Relaxed structures: Mn3Fe2Co2

Films of Mn3Fe2Co2 with (11-20) faces were cut to different thicknesses. Each has the bulk's composition, and bare surfaces. Indices refer to the conventional cell of the ordered crystal (R-3m). The in-plane lattice was held at the bulk's, and all atoms relaxed.

The (11-20) surface of Mn3Fe2Co2 (R-3m), 3.6 Å film, spin-polarized, relaxed in PBEsol (doubtful):
21
Lattice="13.9474 0 0 -0.4201 4.1717 0 0 0 15.4207" pbc="T T F"
Mn 6.974 0 6.37
Mn 10.801 1.714 6.357
Mn 2.727 2.457 6.357
Co 12.941 0.578 6.581
Fe 4.861 1.201 6.586
Fe 8.666 2.971 6.586
Co 0.586 3.594 6.581
Mn 2.943 0.346 7.71
Fe 8.877 0.887 7.71
Co 0.858 1.507 7.71
Mn 6.764 2.086 7.71
Co 12.67 2.665 7.71
Fe 4.65 3.285 7.71
Mn 10.585 3.826 7.71
Co 12.941 0.578 8.84
Fe 4.861 1.201 8.835
Fe 8.666 2.971 8.835
Co 0.586 3.594 8.84
Mn 6.974 0 9.051
Mn 10.801 1.714 9.064
Mn 2.727 2.457 9.064

The (11-20) surface of Mn3Fe2Co2 (R-3m), 4.8 Å film, relaxed in PBEsol (doubtful):
28
Lattice="13.9474 0 0 -0.4201 4.1717 0 0 0 16.6311" pbc="T T F"
Co 12.846 0.6 6.639
Co 0.681 3.571 6.639
Mn 6.974 0 6.669
Fe 4.862 1.189 6.671
Mn 10.773 1.791 6.686
Mn 2.754 2.381 6.686
Fe 8.665 2.983 6.671
Fe 8.879 0.896 7.638
Co 0.847 1.51 7.633
Co 12.68 2.662 7.633
Fe 4.648 3.276 7.638
Mn 2.959 0.29 7.671
Mn 6.764 2.086 7.665
Mn 10.568 3.882 7.671
Mn 6.974 0 8.966
Co 12.89 0.576 8.999
Fe 4.858 1.19 8.993
Mn 10.779 1.796 8.96
Mn 2.749 2.376 8.96
Fe 8.669 2.982 8.993
Co 0.637 3.596 8.999
Mn 2.964 0.295 9.945
Mn 10.563 3.877 9.945
Fe 8.875 0.897 9.96
Co 0.891 1.485 9.992
Mn 6.764 2.086 9.962
Co 12.636 2.686 9.992
Fe 4.652 3.275 9.96

The (11-20) surface of Mn3Fe2Co2 (R-3m), 4.8 Å film, relaxed in r2SCAN (doubtful):
28
Lattice="13.9886 0.0015 0 -0.4209 4.1795 0 0 0 16.6311" pbc="T T F"
Co 12.881 0.606 6.646
Co 0.687 3.575 6.646
Mn 6.994 0.001 6.677
Fe 4.876 1.191 6.67
Mn 10.811 1.796 6.694
Mn 2.757 2.385 6.694
Fe 8.692 2.99 6.67
Fe 8.904 0.9 7.635
Co 0.847 1.511 7.623
Co 12.72 2.67 7.623
Fe 4.664 3.281 7.635
Mn 2.977 0.287 7.663
Mn 6.784 2.09 7.66
Mn 10.591 3.894 7.663
Mn 6.994 0.001 8.971
Co 12.931 0.58 9.008
Fe 4.874 1.191 8.996
Mn 10.801 1.804 8.968
Mn 2.767 2.377 8.968
Fe 8.694 2.99 8.996
Co 0.637 3.601 9.008
Mn 2.967 0.296 9.937
Mn 10.601 3.885 9.937
Fe 8.902 0.9 9.961
Co 0.897 1.486 9.986
Mn 6.784 2.09 9.954
Co 12.67 2.695 9.986
Fe 4.666 3.281 9.961

The (11-20) surface of Mn3Fe2Co2 (R-3m), 6.1 Å film, spin-polarized, relaxed in PBEsol (doubtful):
35
Lattice="13.9474 0 0 -0.4201 4.1717 0 0 0 17.8414" pbc="T T F"
Mn 6.974 0 6.486
Mn 10.786 1.771 6.469
Mn 2.742 2.401 6.469
Co 12.911 0.575 6.554
Fe 4.841 1.191 6.591
Fe 8.686 2.98 6.591
Co 0.616 3.597 6.554
Mn 2.944 0.301 7.685
Fe 8.879 0.887 7.72
Co 0.823 1.481 7.664
Mn 6.764 2.086 7.687
Co 12.704 2.691 7.664
Fe 4.648 3.284 7.72
Mn 10.584 3.87 7.685
Mn 6.974 0 8.921
Co 12.9 0.595 8.921
Fe 4.867 1.217 8.921
Mn 10.751 1.786 8.921
Mn 2.777 2.386 8.921
Fe 8.66 2.954 8.921
Co 0.627 3.577 8.921
Fe 8.879 0.887 10.121
Fe 4.648 3.284 10.121
Mn 2.944 0.301 10.156
Co 0.823 1.481 10.178
Mn 6.764 2.086 10.154
Co 12.704 2.691 10.178
Mn 10.584 3.87 10.156
Co 12.911 0.575 11.287
Fe 4.841 1.191 11.251
Fe 8.686 2.98 11.251
Co 0.616 3.597 11.287
Mn 6.974 0 11.355
Mn 10.786 1.771 11.373
Mn 2.742 2.401 11.373
